Crystal record: BaSrAu2 (P4/mmm)

This crystal was built from BaCaAu2 (P4/mmm) by replacing Ca by Sr.

How was it computed?
The geometry is from r2SCAN (our DFT code, 500 eV cutoff) under symmetry constraints. Values from the hybrid HSE06 (our DFT code) follow a separate relaxation.

Computing times, on virtual CPUs of a shared AMD EPYC server
Method | k-points | One run
r2SCAN (our DFT code) | 9×9×5 | 35 s on 1 CPU
MS-B86bl (VASP) | 9×9×5 | not given
LAK (VASP) | 9×9×5 | not given
HSE06 (our DFT code) | 7×7×4 | 55 s on 2 CPUs
HSE12s+SOC (our DFT code) | 7×7×4 | 2.4 min on 8 CPUs
One run is the wall time to compute the 4-atom cell from scratch, at fixed geometry with those k-points, plus any analysis of its bands, orbitals and charges, which differs between methods.

The plasma energy is the unscreened one, from the bands' slopes on the Fermi surface, which was sampled on a fine grid of its own, and not on the k-mesh. It is not the plasmon's energy, which is shifted by transitions between bands. Among metals that have been measured, Drude fits to optical data mostly come within 10% of such values for simple and noble metals. They are up to about 40% lower for transition metals and their compounds, and lower still for strongly correlated ones. The mean over directions is a root mean square. Spin-orbit coupling can matter with Au: in tests on metals with 5d elements, it lowered the plasma energy by 5% typically and 17% at most. The resistivity is only the part that phonons cause in a perfect, ordered crystal, by the Boltzmann equation with harmonic phonons and no thermal expansion. In tests, half of 74 compounds measured 1.1 to 2 times r2SCAN's value, or 1.2 to 2.1 times PBEsol's, in part from their defects. A quarter measured more, carbides often several times as much, and a few about a third less than was computed. Spin-orbit coupling is left out, and can matter with Au: in tests with Ta, W, Re, Ir and Pt, leaving it out put the resistivity 4 to 36% low. The mean over directions is the inverse of the mean conductivity, and is near a polycrystal's value. HSE06 tends to make a metal's bands too wide and its moments too large, so a GGA is often nearer to measurement.

Where are the atoms?
The crystal is tetragonal (P4/mmm). Its primitive cell in JSON:
{"lattice_angstrom": [[3.9123, 0.0, 0.0], [0.0, 3.9123, 0.0], [0.0, 0.0, 7.7514]], "species": ["Sr", "Ba", "Au", "Au"], "fractional": [[0.0, 0.0, 0.5], [0.0, 0.0, 0.0], [0.5, 0.5, 0.2676], [0.5, 0.5, 0.7324]]}

What is known of its stability?
At 0 K, r2SCAN finds no imaginary vibration in a supercell of 128 atoms.

What does the calculation predict?
Formation energy (eV/atom): r2SCAN gives −0.760, HSE06 gives −0.664
Volume per atom (Å³): r2SCAN gives 29.66, HSE06 gives 30.30
Resistivity from phonons at 300 K (mean over directions), in μΩ cm: r2SCAN gives 22.2
Drude plasma energy (mean over directions), in eV: r2SCAN gives 4.86

It has no band gap in r2SCAN. It has none in HSE06 or HSE12s+SOC either.